InGa3PNAs2 (Pm)

This crystal was modelled from InGa3P2As2 (P-4m2; itself made from GaAs by substitution) by making a 2 + 2 superlattice of P and N (100) planes (on the ordered crystal's own axes).

VASP relaxed the cell in r2SCAN, with PBE PAW potentials (N, P, Ga_d, As, In_d), a 520 eV cutoff, Gaussian smearing of 0.1 eV. A copy was also relaxed with PBEsol (VASP) and the machine-learned potential PET-OMat-S.

Computing times, on virtual CPUs of a shared Intel Xeon server
Method | k-points | One run
r2SCAN (VASP) | 7×3×3 | 3.4 min on 6 CPUs
PBEsol (VASP) | 7×3×3 | 5.6 min on 2 CPUs
rMS-RPBEl (VASP) | 7×3×3 | 4.8 min on 4 CPUs
HSE06 (VASP) | 8×4×4 | 80 min on 16 CPUs
PET-OMat-S | n/a | under 1 s on 1 CPU
One run is the wall time to compute the 16-atom cell from scratch, at fixed geometry with those k-points, plus any analysis of its bands, orbitals and charges, which differs between methods. HSE06 (VASP) takes its exact exchange from every second k-point along each axis.

The formation energy's elemental references include orthorhombic P.

The crystal is monoclinic (Pm). Its primitive cell in POSCAR format:
InGa3PNAs2
1.0
-3.8548 0 0
0 -0.0098 -7.7235
0 -10.8061 -0.0143
N P Ga As In
2 2 6 4 2
Direct
0.5 0.9895 0.0998
0 0.7638 0.8977
0.5 0.5026 0.1024
0 0.2429 0.892
0 0.9713 0.7867
0 0.54 0.7978
0.5 0.7754 0.9924
0.5 0.2176 0.0101
0 0.9939 0.1946
0 0.5017 0.2237
0 0.7584 0.342
0 0.2396 0.3435
0.5 0.9913 0.6554
0.5 0.5104 0.6605
0.5 0.7522 0.4957
0.5 0.2495 0.5056

In has 4 As at 2.53 to 2.62 Å.

Property | r2SCAN | PBEsol | PET-OMat-S
Formation energy (eV/atom) | −0.269 | −0.162 | −0.161
Volume per atom (Å³) | 20.11 | 19.95 | 20.84
Bulk modulus (GPa) | n/a | n/a | 70

It has no band gap in r2SCAN.

At 0 K, PET-OMat-S finds no imaginary vibration in a supercell of 32 atoms.